Relaxed structures: Y3Au4Ga2

Films of Y3Au4Ga2 were cut with (001) or (110) faces. Each has the bulk's composition, and bare surfaces. Indices refer to the conventional cell of the ordered crystal (C2/m). The in-plane lattice was held at the bulk's, and all atoms relaxed.

The (001) surface of Y3Au4Ga2 (C2/m), 7.7 Å film, relaxed in r2SCAN:
9
Lattice="5.7712 0.0196 0 -1.795 4.1633 0 0 0 19.2196" pbc="T T F"
Au 1.061 2.926 6.754
Ga 0.958 0.413 6.941
Y 3.829 1.651 7.161
Au 3.499 3.977 9
Y 0.547 2.704 9.61
Au 3.366 1.451 10.22
Y 3.037 3.778 12.059
Ga 1.931 0.832 12.279
Au 0.033 2.483 12.465

The (001) surface of Y3Au4Ga2 (C2/m), 7.7 Å film, relaxed in PBEsol:
9
Lattice="5.7048 0 0 -1.7884 4.1481 0 0 0 19.2196" pbc="T T F"
Au 1.111 2.938 6.796
Ga 1.001 0.432 6.997
Y 3.838 1.655 7.171
Au 3.428 3.937 9.003
Y 0.532 2.689 9.61
Au 3.34 1.44 10.216
Y 2.931 3.723 12.049
Ga 1.85 0.798 12.222
Au -0.047 2.439 12.424

The (110) surface of Y3Au4Ga2 (C2/m), 8.2 Å film, relaxed in r2SCAN:
18
Lattice="5.7712 -0.0243 0 -2.3806 7.9768 0 0 0 19.9945" pbc="T T F"
Ga 0.372 2.28 6.558
Y 1.944 4.846 6.663
Au 4.812 0.114 6.909
Au -1.093 4.258 7.5
Y -0.552 7.239 8.046
Au 2.442 2.389 8.272
Au 2.23 6.402 9.104
Ga 0.724 4.321 9.381
Y 5.157 1.391 9.499
Y 3.671 4.207 10.496
Ga 2.333 1.301 10.614
Au -1.554 7.198 10.89
Au 0.615 3.234 11.723
Y 1.228 6.36 11.948
Au 4.15 1.364 12.494
Au 4.016 5.485 13.086
Y 1.113 0.777 13.331
Ga 2.685 3.342 13.436

The (110) surface of Y3Au4Ga2 (C2/m), 8.2 Å film, relaxed in PBEsol:
18
Lattice="5.7048 0 0 -2.3201 7.8774 0 0 0 19.9945" pbc="T T F"
Ga 0.339 2.249 6.596
Y 1.897 4.829 6.673
Au 4.643 0.157 6.94
Au -1.104 4.221 7.532
Y -0.538 7.165 8.059
Au 2.434 2.366 8.252
Au 2.24 6.334 9.1
Ga 0.739 4.259 9.381
Y 5.104 1.4 9.506
Y 3.646 4.172 10.488
Ga 2.306 1.313 10.614
Au -1.515 7.115 10.895
Au 0.611 3.206 11.742
Y 1.263 6.284 11.935
Au 4.149 1.352 12.463
Au 4.107 5.415 13.054
Y 1.148 0.744 13.321
Ga 2.706 3.323 13.399
